Computed properties of CaV2B6 (Immm)

CaV2B6 was modelled from CaCr2B6 (Immm) by replacing Cr by V.

Structure relaxed by r2SCAN in our DFT code. Relaxed separately: the hybrid HSE06 (our DFT code) and the machine-learned potential MACE-MPA-0.

Computing times, on virtual CPUs of a shared AMD EPYC server
Method | k-points | One run
r2SCAN (our DFT code) | 12×12×12 | 1.7 min on 1 CPU
OFR2 (VASP) | 12×12×12 | not given
r2SCAN+rVV10 (our DFT code) | 12×12×12 | 58 s on 1 CPU
HSE06 (our DFT code) | 11×11×11 | 37 s on 12 CPUs
MACE-MPA-0 | n/a | under 1 s on 1 CPU
PBEsol+DMFT (w2dynamics) | 12×12×12 | not given
One run is the wall time to compute the 9-atom cell from scratch, at fixed geometry with those k-points, plus any analysis of its bands, orbitals and charges, which differs between methods. DMFT's k-points and times are for primitive cells, which can have fewer atoms, and one run covers its bands and all the iterations of its loop.

HSE06 tends to make a metal's bands too wide and its moments too large, so a GGA is often nearer to measurement. The density of states is a broadened average over interpolated bands, and can be 20% or more from the value at the Fermi level itself.

The crystal is orthorhombic (Immm). Its primitive cell in extended XYZ format, in Å:
9
Lattice="3.0876 0 0 -1.5438 3.397 4.14 1.5438 -3.397 4.14" pbc="T T T"
B 0 0.913 4.14
B 3.088 -0.913 4.14
B 0 1.583 2.491
B 3.088 -1.583 5.789
B 3.088 -1.583 2.491
B 0 1.583 5.789
Ca 0 0 0
V 1.544 0 2.839
V 1.544 0 5.441

At 0 K, PBEsol in our DFT code finds no imaginary vibration at the zone centre.

Property | r2SCAN | HSE06 | MACE-MPA-0
Formation energy (eV/atom) | −0.621 | −0.608 | −0.553
Volume per atom (Å³) | 9.65 | 9.53 | 9.73
Bulk modulus (GPa) | 208 | n/a | 216
Density of states within 0.4 eV of E_F (states/eV per atom) | 0.29 | 0.24 | n/a
Shear modulus (GPa) | 174 | n/a | 164
Debye temperature from elasticity (K) | 1022 | n/a | 995

It has no band gap in r2SCAN, and the states at the Fermi level are mainly V d and B p. It has none in HSE06 either. Dynamical mean-field theory (PBEsol+DMFT in w2dynamics; U = 4.9 eV and J = 0.64 eV on V d) describes the paramagnet at 600 K. Such results depend on U and J. The paramagnet is a Fermi liquid. It has a mass enhancement of 1.1 and no large unscreened d moment.